Tetragonal Al2PBr from first principles

Al2PBr was derived from In2PBr (Ima2; itself made from InTe by substitution) by replacing In by Sc, then replacing Sc by Al.

How was it computed?
We optimised the atoms and lattice with plane-wave PBEsol in VASP, keeping the symmetry. For comparison we relaxed it with the machine-learned potential SevenNet-0.

Computing times, on virtual CPUs of a shared server
Method | k-points | One run
PBEsol (VASP) | 7×7×11 | 34 s on 1 CPU
r2SCAN+rVV10 (VASP) | 7×7×11 | 2 min on 1 CPU
SevenNet-0 | n/a | under 1 s on 1 CPU
One run is the wall time to compute the 4-atom cell from scratch, at fixed geometry with those k-points, plus any analysis of its bands, orbitals and charges, which differs between methods.

A machine-learned potential finds that this structure, once disturbed, distorts and gains at least 463 meV per atom. The density of states is a broadened average over interpolated bands, and can be 20% or more from the value at the Fermi level itself. The formation energy's elemental references include the Br2 molecule and orthorhombic P. The Fermi velocity is from interpolated bands, which at times puts it 10 to 20% too low.

Where are the atoms?
{"space_group": "P4/mmm (No. 123)", "abc_angstrom": [4.694, 4.694, 3.22], "angles": [90, 90, 90], "sites": [["P", "1a", 0, 0, 0], ["Br", "1c", 0.5, 0.5, 0], ["Al", "2e", 0, 0.5, 0.5]]}

What is known of its stability?
At 0 K, SevenNet-0 finds it unstable against strain. In PBEsol it is unstable against its elements.

What does the calculation predict?
Property | Method and value
Formation energy (eV/atom) | PBEsol gives 0.067, SevenNet-0 gives 0.111
Volume per atom (Å³) | PBEsol gives 17.74, SevenNet-0 gives 20.10
Density of states at E_F (states/eV per atom) | PBEsol gives 0.36
Mean Fermi velocity (10⁵ m/s) | PBEsol gives 9.1

It has no band gap in PBEsol, and the states at the Fermi level are mainly P p and Al s.